Relaxed structures: CoCu

One point defect at a time was put into CoCu: Co vacancy; Cu vacancy. The perfect cell has 32 atoms. Its lattice was held, and the atoms relaxed.

A neutral Co vacancy in CoCu (R-3m), 32-atom cell, spin-polarized, relaxed in PBEsol (VASP):
{"group": "R-3m", "cell": {"a": 9.843, "c": 12.439}, "sites": [["Co", "9e", 0, 0.5, 0], ["Co", "18f", 0, 0.2483, 0], ["Co", "18h", 0.0821, 0.1642, 0.6682], ["Cu", "3b", 0, 0, 0.5], ["Cu", "9d", 0, 0.5, 0.5], ["Cu", "18g", 0, 0.2502, 0.5], ["Cu", "18h", 0.0827, 0.1653, 0.1637]]}

A neutral Cu vacancy in CoCu (R-3m), 32-atom cell, spin-polarized, relaxed in PBEsol (VASP):
{"group": "R-3m", "cell": {"a": 9.843, "c": 12.439}, "sites": [["Co", "3a", 0, 0, 0], ["Co", "9e", 0, 0.5, 0], ["Co", "18f", 0, 0.2513, 0], ["Co", "18h", 0.0818, 0.1635, 0.6659], ["Cu", "9d", 0, 0.5, 0.5], ["Cu", "18g", 0, 0.2446, 0.5], ["Cu", "18h", 0.084, 0.168, 0.1663]]}
